Relaxed structures: AlGa3As4

In AlGa3As4, one Ga atom in 12 was replaced by B, Cd or Sn. All runs used one cell of 32 atoms, in which the atoms and the lattice relaxed.

AlGa3As4 (P-43m), relaxed in PBEsol (GPAW):
{"group": "P-43m", "cell": {"a": 5.689}, "sites": [["Al", "1a", 0, 0, 0], ["As", "4e", 0.2494, 0.2494, 0.7506], ["Ga", "3c", 0, 0.5, 0.5]]}

B substituting for Ga in AlGa3As4 (P-43m), 1 in 12, relaxed in PBEsol (GPAW):
{"group": "I-42m", "cell": {"a": 11.267, "c": 11.248}, "sites": [["Al", "8i", 0.2453, 0.2453, 0.5012], ["As", "8i", 0.1103, 0.1103, 0.391], ["As", "8i", 0.1277, 0.1277, 0.8762], ["As", "16j", 0.124, 0.3718, 0.1274], ["B", "2b", 0, 0, 0.5], ["Ga", "2a", 0, 0, 0], ["Ga", "4c", 0, 0.5, 0], ["Ga", "16j", 0.0011, 0.2447, 0.7444]]}

Cd substituting for Ga in AlGa3As4 (P-43m), 1 in 12, relaxed in PBEsol (GPAW):
{"group": "I-42m", "cell": {"a": 11.414, "c": 11.417}, "sites": [["Al", "8i", 0.2488, 0.2488, 0.9982], ["As", "8i", 0.124, 0.124, 0.8744], ["As", "8i", 0.1303, 0.1303, 0.3701], ["As", "16j", 0.1238, 0.3738, 0.6235], ["Cd", "2b", 0, 0, 0.5], ["Ga", "2a", 0, 0, 0], ["Ga", "4c", 0, 0.5, 0], ["Ga", "16j", 0.0018, 0.2512, 0.2487]]}

Sn substituting for Ga in AlGa3As4 (P-43m), 1 in 12, relaxed in PBEsol (GPAW):
{"group": "I-42m", "cell": {"a": 11.467, "c": 11.461}, "sites": [["Al", "8i", 0.2477, 0.2477, 0.0013], ["As", "8i", 0.1247, 0.1247, 0.8755], ["As", "8i", 0.1331, 0.1331, 0.367], ["As", "16j", 0.1244, 0.3747, 0.6238], ["Ga", "2a", 0, 0, 0], ["Ga", "4c", 0, 0.5, 0], ["Ga", "16j", 0.0015, 0.2527, 0.7528], ["Sn", "2b", 0, 0, 0.5]]}
